Relaxed structures: SnSi2O6

In SnSi2O6, every Sn atom was replaced by Ti, Ge or Hf. Each began in the structure of SnSi2O6, and the atoms and the lattice relaxed within its symmetry.

GeSi2O6 (C2), held on the lattice of SnSi2O6, relaxed in PBE (VASP):
{"group": "C2", "cell": {"a": 9.363, "b": 4.964, "c": 5.766, "beta": 90.74}, "sites": [["Ge", "2b", 0, 0.5184, 0.5], ["O", "4c", 0.0936, 0.3191, 0.2995], ["O", "4c", 0.1241, 0.726, 0.6458], ["O", "4c", 0.2172, 0.9545, 0.0365], ["Si", "4c", 0.2424, 0.2412, 0.1676]]}
